Relaxed structures: Ca5Pb4Al

Hydrostatic pressure was applied to Ca5Pb4Al. The atoms and the lattice relaxed at each pressure.

Ca5Pb4Al (P4/mmm), relaxed in r2SCAN+rVV10 (our DFT code) (doubtful: the k-mesh, or the interpolation on it, may be too coarse):
{"group": "P4/mmm", "cell": {"a": 3.708, "c": 20.67}, "sites": [["Al", "1d", 0.5, 0.5, 0.5], ["Ca", "1a", 0, 0, 0], ["Ca", "2g", 0, 0, 0.2106], ["Ca", "2g", 0, 0, 0.4123], ["Pb", "2h", 0.5, 0.5, 0.1061], ["Pb", "2h", 0.5, 0.5, 0.3149]]}

Ca5Pb4Al (P4/mmm), relaxed in LDA (CP2K) (doubtful: the k-mesh, or the interpolation on it, may be too coarse):
{"group": "P4/mmm", "cell": {"a": 3.626, "c": 20.313}, "sites": [["Al", "1d", 0.5, 0.5, 0.5], ["Ca", "1a", 0, 0, 0], ["Ca", "2g", 0, 0, 0.2099], ["Ca", "2g", 0, 0, 0.4116], ["Pb", "2h", 0.5, 0.5, 0.1056], ["Pb", "2h", 0.5, 0.5, 0.3139]]}

Ca5Pb4Al (P4/mmm), at 0.5 GPa, relaxed in r2SCAN (our DFT code) (doubtful: the k-mesh, or the interpolation on it, may be too coarse):
{"group": "P4/mmm", "cell": {"a": 3.716, "c": 20.673}, "sites": [["Al", "1d", 0.5, 0.5, 0.5], ["Ca", "1a", 0, 0, 0], ["Ca", "2g", 0, 0, 0.2108], ["Ca", "2g", 0, 0, 0.4126], ["Pb", "2h", 0.5, 0.5, 0.1062], ["Pb", "2h", 0.5, 0.5, 0.3153]]}

Ca5Pb4Al (P4/mmm), at 0.5 GPa, relaxed in PBEsol (our DFT code) (doubtful: the k-mesh, or the interpolation on it, may be too coarse):
{"group": "P4/mmm", "cell": {"a": 3.663, "c": 20.631}, "sites": [["Al", "1d", 0.5, 0.5, 0.5], ["Ca", "1a", 0, 0, 0], ["Ca", "2g", 0, 0, 0.2103], ["Ca", "2g", 0, 0, 0.4129], ["Pb", "2h", 0.5, 0.5, 0.1058], ["Pb", "2h", 0.5, 0.5, 0.3145]]}

Ca5Pb4Al (P4/mmm), at 0.5 GPa, relaxed in r2SCAN+rVV10 (our DFT code) (doubtful: the k-mesh, or the interpolation on it, may be too coarse):
{"group": "P4/mmm", "cell": {"a": 3.691, "c": 20.604}, "sites": [["Al", "1d", 0.5, 0.5, 0.5], ["Ca", "1a", 0, 0, 0], ["Ca", "2g", 0, 0, 0.2105], ["Ca", "2g", 0, 0, 0.4124], ["Pb", "2h", 0.5, 0.5, 0.1061], ["Pb", "2h", 0.5, 0.5, 0.3148]]}

Ca5Pb4Al (P4/mmm), at 0.5 GPa, relaxed in HSE06 (our DFT code) (doubtful: the k-mesh, or the interpolation on it, may be too coarse):
{"group": "P4/mmm", "cell": {"a": 3.716, "c": 20.896}, "sites": [["Al", "1d", 0.5, 0.5, 0.5], ["Ca", "1a", 0, 0, 0], ["Ca", "2g", 0, 0, 0.2113], ["Ca", "2g", 0, 0, 0.4134], ["Pb", "2h", 0.5, 0.5, 0.1065], ["Pb", "2h", 0.5, 0.5, 0.3158]]}

Ca5Pb4Al (P4/mmm), at 0.5 GPa, relaxed in LDA (CP2K) (doubtful: the k-mesh, or the interpolation on it, may be too coarse):
{"group": "P4/mmm", "cell": {"a": 3.611, "c": 20.248}, "sites": [["Al", "1d", 0.5, 0.5, 0.5], ["Ca", "1a", 0, 0, 0], ["Ca", "2g", 0, 0, 0.2099], ["Ca", "2g", 0, 0, 0.4116], ["Pb", "2h", 0.5, 0.5, 0.1056], ["Pb", "2h", 0.5, 0.5, 0.3138]]}

Ca5Pb4Al (P4/mmm), at 1 GPa, relaxed in r2SCAN (our DFT code) (doubtful: the k-mesh, or the interpolation on it, may be too coarse):
{"group": "P4/mmm", "cell": {"a": 3.698, "c": 20.617}, "sites": [["Al", "1d", 0.5, 0.5, 0.5], ["Ca", "1a", 0, 0, 0], ["Ca", "2g", 0, 0, 0.2107], ["Ca", "2g", 0, 0, 0.4127], ["Pb", "2h", 0.5, 0.5, 0.1062], ["Pb", "2h", 0.5, 0.5, 0.3151]]}

Ca5Pb4Al (P4/mmm), at 1 GPa, relaxed in PBEsol (our DFT code) (doubtful: the k-mesh, or the interpolation on it, may be too coarse):
{"group": "P4/mmm", "cell": {"a": 3.647, "c": 20.56}, "sites": [["Al", "1d", 0.5, 0.5, 0.5], ["Ca", "1a", 0, 0, 0], ["Ca", "2g", 0, 0, 0.2102], ["Ca", "2g", 0, 0, 0.4129], ["Pb", "2h", 0.5, 0.5, 0.1058], ["Pb", "2h", 0.5, 0.5, 0.3144]]}

Ca5Pb4Al (P4/mmm), at 1 GPa, relaxed in r2SCAN+rVV10 (our DFT code) (doubtful: the k-mesh, or the interpolation on it, may be too coarse):
{"group": "P4/mmm", "cell": {"a": 3.676, "c": 20.537}, "sites": [["Al", "1d", 0.5, 0.5, 0.5], ["Ca", "1a", 0, 0, 0], ["Ca", "2g", 0, 0, 0.2104], ["Ca", "2g", 0, 0, 0.4124], ["Pb", "2h", 0.5, 0.5, 0.106], ["Pb", "2h", 0.5, 0.5, 0.3147]]}

Ca5Pb4Al (P4/mmm), at 1 GPa, relaxed in HSE06 (our DFT code) (doubtful: the k-mesh, or the interpolation on it, may be too coarse):
{"group": "P4/mmm", "cell": {"a": 3.699, "c": 20.819}, "sites": [["Al", "1d", 0.5, 0.5, 0.5], ["Ca", "1a", 0, 0, 0], ["Ca", "2g", 0, 0, 0.2113], ["Ca", "2g", 0, 0, 0.4134], ["Pb", "2h", 0.5, 0.5, 0.1065], ["Pb", "2h", 0.5, 0.5, 0.3157]]}

Ca5Pb4Al (P4/mmm), at 1 GPa, relaxed in LDA (CP2K) (doubtful: the k-mesh, or the interpolation on it, may be too coarse):
{"group": "P4/mmm", "cell": {"a": 3.597, "c": 20.177}, "sites": [["Al", "1d", 0.5, 0.5, 0.5], ["Ca", "1a", 0, 0, 0], ["Ca", "2g", 0, 0, 0.2098], ["Ca", "2g", 0, 0, 0.4116], ["Pb", "2h", 0.5, 0.5, 0.1055], ["Pb", "2h", 0.5, 0.5, 0.3137]]}

Ca5Pb4Al (P4/mmm), at 2 GPa, relaxed in r2SCAN (our DFT code) (doubtful: the k-mesh, or the interpolation on it, may be too coarse):
{"group": "P4/mmm", "cell": {"a": 3.669, "c": 20.484}, "sites": [["Al", "1d", 0.5, 0.5, 0.5], ["Ca", "1a", 0, 0, 0], ["Ca", "2g", 0, 0, 0.2106], ["Ca", "2g", 0, 0, 0.4126], ["Pb", "2h", 0.5, 0.5, 0.1061], ["Pb", "2h", 0.5, 0.5, 0.3149]]}

Ca5Pb4Al (P4/mmm), at 2 GPa, relaxed in PBEsol (our DFT code) (doubtful: the k-mesh, or the interpolation on it, may be too coarse):
{"group": "P4/mmm", "cell": {"a": 3.618, "c": 20.429}, "sites": [["Al", "1d", 0.5, 0.5, 0.5], ["Ca", "1a", 0, 0, 0], ["Ca", "2g", 0, 0, 0.2101], ["Ca", "2g", 0, 0, 0.4129], ["Pb", "2h", 0.5, 0.5, 0.1056], ["Pb", "2h", 0.5, 0.5, 0.3142]]}

Ca5Pb4Al (P4/mmm), at 2 GPa, relaxed in r2SCAN+rVV10 (our DFT code) (doubtful: the k-mesh, or the interpolation on it, may be too coarse):
{"group": "P4/mmm", "cell": {"a": 3.647, "c": 20.425}, "sites": [["Al", "1d", 0.5, 0.5, 0.5], ["Ca", "1a", 0, 0, 0], ["Ca", "2g", 0, 0, 0.2103], ["Ca", "2g", 0, 0, 0.4124], ["Pb", "2h", 0.5, 0.5, 0.1059], ["Pb", "2h", 0.5, 0.5, 0.3145]]}

Ca5Pb4Al (P4/mmm), at 2 GPa, relaxed in HSE06 (our DFT code) (doubtful: the k-mesh, or the interpolation on it, may be too coarse):
{"group": "P4/mmm", "cell": {"a": 3.668, "c": 20.682}, "sites": [["Al", "1d", 0.5, 0.5, 0.5], ["Ca", "1a", 0, 0, 0], ["Ca", "2g", 0, 0, 0.2111], ["Ca", "2g", 0, 0, 0.4134], ["Pb", "2h", 0.5, 0.5, 0.1063], ["Pb", "2h", 0.5, 0.5, 0.3155]]}

Ca5Pb4Al (P4/mmm), at 2 GPa, relaxed in LDA (CP2K) (doubtful: the k-mesh, or the interpolation on it, may be too coarse):
{"group": "P4/mmm", "cell": {"a": 3.57, "c": 20.054}, "sites": [["Al", "1d", 0.5, 0.5, 0.5], ["Ca", "1a", 0, 0, 0], ["Ca", "2g", 0, 0, 0.2097], ["Ca", "2g", 0, 0, 0.4116], ["Pb", "2h", 0.5, 0.5, 0.1054], ["Pb", "2h", 0.5, 0.5, 0.3136]]}
